Trigonal Ta5V2 from first principles

This crystal was built from Ta5Mo2 (R-3m) by replacing Mo by V.

The geometry is from r2SCAN (VASP, 500 eV cutoff) under symmetry constraints. Values from PBEsol (Quantum ESPRESSO) and the machine-learned potential PET-OMat-S follow a separate relaxation.

Computing times, on virtual CPUs of a shared Intel Xeon server
Method | k-points | One run
r2SCAN (VASP) | 10×10×10 | not given
PBEsol (Quantum ESPRESSO) | 10×10×10 | 2.7 min on 8 CPUs
rSCAN (VASP) | 10×10×10 | not given
PET-OMat-S | n/a | under 1 s on 1 CPU
One run is the wall time to compute the 7-atom cell from scratch, at fixed geometry with those k-points, plus any analysis of its bands, orbitals and charges, which differs between methods.

The density of states is a broadened average over interpolated bands, and can be 20% or more from the value at the Fermi level itself.

The crystal is trigonal (R-3m). Its primitive cell in POSCAR format:
Ta5V2
1.0
4.5669 0 0
-2.2835 -3.9551 0
0 2.6367 -6.5077
V Ta
2 5
Direct
0.7138 0.4277 0.1415
0.2862 0.5723 0.8585
0 0 0
0.8555 0.711 0.5665
0.1445 0.289 0.4335
0.5765 0.1529 0.7294
0.4235 0.8471 0.2706

Property | r2SCAN | PBEsol | PET-OMat-S
Formation energy (eV/atom) | 0.038 | 0.039 | 0.039
Volume per atom (Å³) | 16.79 | 16.34 | 16.98
Bulk modulus (GPa) | n/a | n/a | 180
Density of states at E_F (states/eV per atom) | 1.40 | 1.43 | n/a

It has no band gap in r2SCAN, and the states at the Fermi level are mainly Ta d and V d.

At 0 K, PET-OMat-S finds no imaginary vibration in a supercell of 56 atoms. In r2SCAN it is unstable against its elements.